Relaxed structures: SnZrCl6

In SnZrCl6, a fraction x of the Cl atoms was replaced by I. Every composition used one cell of 8 atoms with 6 of these sites, and the atoms and the lattice relaxed.

SnZrCl6 (R-3), relaxed in CAM-B3LYP (our DFT code):
{"group": "R-3", "cell": {"a": 6.701, "c": 18.353}, "sites": [["Cl", "18f", 0.0065, 0.3062, 0.9225], ["Sn", "3b", 0, 0, 0.5], ["Zr", "3a", 0, 0, 0]]}

SnZrCl6 (R-3), relaxed in LDA (SIESTA):
{"group": "R-3", "cell": {"a": 6.267, "c": 17.199}, "sites": [["Cl", "18f", 0.0092, 0.6302, 0.4132], ["Sn", "3b", 0, 0, 0.5], ["Zr", "3a", 0, 0, 0]]}

SnZrICl5 (P1), relaxed in r2SCAN (our DFT code) (doubtful: this method may have relaxed the cell to another structure than the given one):
8
Lattice="4.049 1.9493 6.5163 -3.1052 1.7556 6.0456 0.3234 -3.7747 6.3141" pbc="T T T"
Cl -0.817 -1.982 7.627
I -0.748 1.99 7.757
Cl 3.167 0.241 8.016
Sn 0.325 -0.287 9.276
Cl -1.788 -0.189 10.976
Cl 2.037 2.008 11.103
Cl 2.331 -1.909 11.42
Zr 0.872 3.588 12.453

SnZrICl5 (P1), relaxed in HSE06 (our DFT code) (doubtful: this method may have relaxed the cell to another structure than the given one):
8
Lattice="3.9762 1.9239 6.4893 -3.2894 1.9044 6.1143 0.3367 -3.8422 6.312" pbc="T T T"
Zr 3.868 1.828 6.376
Cl -0.702 -2.012 7.633
I -0.897 2.041 7.771
Cl 3.021 0.27 8.016
Sn 0.265 -0.156 9.303
Cl -1.923 -0.198 11.014
Cl 1.679 2.058 11.19
Cl 2.247 -1.955 11.391

SnZrI4Cl2 (P-1), relaxed in r2SCAN (our DFT code):
{"group": "P-1", "cell": {"a": 7.059, "b": 7.313, "c": 7.584, "alpha": 95.89, "beta": 112.85, "gamma": 117.04}, "sites": [["Cl", "2i", 0.1193, 0.9001, 0.7564], ["I", "2i", 0.1841, 0.7808, 0.2414], ["I", "2i", 0.4722, 0.3989, 0.2257], ["Sn", "1g", 0, 0.5, 0.5], ["Zr", "1a", 0, 0, 0]]}

SnZrI4Cl2 (P-1), relaxed in HSE06 (our DFT code):
{"group": "P-1", "cell": {"a": 7.202, "b": 7.349, "c": 7.658, "alpha": 95.41, "beta": 114.29, "gamma": 116.66}, "sites": [["Cl", "2i", 0.1083, 0.8905, 0.7608], ["I", "2i", 0.1769, 0.7807, 0.2454], ["I", "2i", 0.4695, 0.3908, 0.224], ["Sn", "1g", 0, 0.5, 0.5], ["Zr", "1a", 0, 0, 0]]}

SnZrI4Cl2 (P-1), relaxed in CAM-B3LYP (our DFT code):
{"group": "P-1", "cell": {"a": 7.322, "b": 7.445, "c": 7.777, "alpha": 95.42, "beta": 114.57, "gamma": 116.53}, "sites": [["Cl", "2i", 0.103, 0.8843, 0.7647], ["I", "2i", 0.1711, 0.782, 0.2463], ["I", "2i", 0.4679, 0.3845, 0.2223], ["Sn", "1g", 0, 0.5, 0.5], ["Zr", "1a", 0, 0, 0]]}

SnZrI4Cl2 (P-1), relaxed in LDA (SIESTA):
{"group": "P-1", "cell": {"a": 6.685, "b": 6.945, "c": 7.107, "alpha": 63.04, "beta": 69.62, "gamma": 62.44}, "sites": [["Cl", "2i", 0.2016, 0.9318, 0.2669], ["I", "2i", 0.048, 0.4328, 0.7673], ["I", "2i", 0.4232, 0.7892, 0.7713], ["Sn", "1h", 0.5, 0.5, 0.5], ["Zr", "1a", 0, 0, 0]]}

SnZrI5Cl (P1), relaxed in r2SCAN (our DFT code):
8
Lattice="3.667 2.0785 6.7296 -3.7547 2.1291 6.7607 0.0002 -4.3061 6.7772" pbc="T T T"
Cl -1.102 -2.56 8.273
I -1.359 2.227 8.296
I 2.605 -0.013 8.392
Sn -0.096 0.08 10.226
I 1.172 2.208 11.824
I 1.308 -2.312 11.868
I -2.709 -0.063 11.939
Zr 3.542 -2.14 13.623

SnZrI5Cl (P1), relaxed in HSE06 (our DFT code):
8
Lattice="3.6921 2.1244 6.7512 -3.807 2.1956 6.7912 0.0042 -4.313 6.7692" pbc="T T T"
Cl -1.061 -2.561 8.25
I -1.416 2.257 8.307
I 2.592 0.057 8.401
Sn -0.115 0.161 10.299
I 1.356 -2.248 11.874
I 1.124 2.305 11.878
I -2.74 -0.027 11.956
Zr 3.569 -2.108 13.645

SnZrI5Cl (P1), relaxed in CAM-B3LYP (our DFT code) (doubtful: this method may have relaxed the cell to another structure than the given one):
8
Lattice="3.6789 2.1631 6.8238 -4.1789 2.4625 7.008 0.0066 -4.3337 6.8225" pbc="T T T"
Zr 3.51 2.115 6.949
Cl -0.91 -2.608 8.29
I 2.602 0.073 8.514
I -1.681 2.441 8.489
Sn -0.64 0.455 10.554
I 1.374 -2.186 12.012
I 0.749 2.587 12.065
I -3.052 0.309 12.24

SnZrI6 (R-3), relaxed in PBEsol (our DFT code):
{"group": "R-3", "cell": {"a": 7.323, "c": 19.951}, "sites": [["I", "18f", 0.0016, 0.3589, 0.5863], ["Sn", "3b", 0, 0, 0.5], ["Zr", "3a", 0, 0, 0]]}

SnZrI6 (R-3), relaxed in CAM-B3LYP (our DFT code):
{"group": "R-3", "cell": {"a": 7.64, "c": 20.675}, "sites": [["I", "18f", 0.0069, 0.6941, 0.9209], ["Sn", "3b", 0, 0, 0.5], ["Zr", "3a", 0, 0, 0]]}

SnZrI6 (R-3), relaxed in LDA (SIESTA):
{"group": "R-3", "cell": {"a": 7.167, "c": 19.273}, "sites": [["I", "18f", 0.0113, 0.6392, 0.4143], ["Sn", "3b", 0, 0, 0.5], ["Zr", "3a", 0, 0, 0]]}
